TiP4 (Cmmm)

This crystal was modelled from TiBi4 (Ibam) by replacing Bi by P.

How was it computed?
The DFT code relaxed the cell in r2SCAN+D3(BJ), with the DFT code's soft PAW datasets, plane waves to 500 eV, Gaussian smearing of 0.1 eV. A copy was also relaxed with the hybrid HSE06+D3(BJ) and rVV10.

Computing times, on virtual CPUs of a shared AMD EPYC server
Method | k-points | One run
r2SCAN+D3(BJ) | 6×6×6 | 38 s on 1 CPU
rVV10 | 6×6×6 | 20 s on 1 CPU
r2SCAN | 6×6×6 | 28 s on 1 CPU
HISS+SOC | 6×6×6 | 2 min on 12 CPUs
HSE06+D3(BJ) | 6×6×6 | 56 s on 4 CPUs
PBEsol+DMFT (w2dynamics) | 12×8×8 | not given
One run is the wall time to compute the 10-atom cell from scratch, at fixed geometry with those k-points, plus any analysis of its bands, orbitals and charges, which differs between methods. DMFT's k-points and times are for primitive cells, which can have fewer atoms, and one run covers its bands and all the iterations of its loop.

The cell's proportions changed by 56% as it relaxed. The formation energy's elemental references include orthorhombic P. HSE06+D3(BJ): In tests on layered crystals, this functional made a layer's own lattice about 1% too small, and put the layers about 3% too close. HSE06+D3(BJ) tends to make a metal's bands too wide and its moments too large, so a GGA is often nearer to measurement. The density of states is a broadened average over interpolated bands, and can be 20% or more from the value at the Fermi level itself.

Where are the atoms?
data_TiP4
_symmetry_space_group_name_H-M 'Cmmm'
_symmetry_Int_Tables_number 65
_cell_length_a 5.029
_cell_length_b 10.138
_cell_length_c 3.12
_cell_angle_alpha 90
_cell_angle_beta 90
_cell_angle_gamma 90
loop_
_atom_site_label
_atom_site_fract_x
_atom_site_fract_y
_atom_site_fract_z
Ti1 0 0 0.5
P1 0.2814 0.1422 0

What does the calculation predict?
Property | Method and value
Formation energy (eV/atom) | r2SCAN+D3(BJ) gives −0.413, HSE06+D3(BJ) gives −0.430, rVV10 gives −0.301
Volume per atom (Å³) | r2SCAN+D3(BJ) gives 15.91, HSE06+D3(BJ) gives 15.12, rVV10 gives 16.86
Bulk modulus (GPa) | r2SCAN+D3(BJ) gives 113, HSE06+D3(BJ) gives 128, rVV10 gives 96
Density of states within 0.4 eV of E_F (states/eV per atom) | r2SCAN+D3(BJ) gives 0.41, HSE06+D3(BJ) gives 0.31, rVV10 gives 0.47

It has no band gap in r2SCAN+D3(BJ), and the states at the Fermi level are mainly Ti d and P p. It has none in HISS+SOC or HSE06+D3(BJ) either. Dynamical mean-field theory (PBEsol+DMFT in w2dynamics; U = 3.7 eV and J = 0.57 eV on Ti d; a static U of 2 eV on P p) describes the paramagnet at 600 K. Such results depend on U and J, and some true Mott insulators stay metals. The paramagnet is a Fermi liquid. It has a mass enhancement of 1.2 and no large unscreened d moment.

What is known of its stability?
At 0 K, rVV10 finds no imaginary vibration at the zone centre.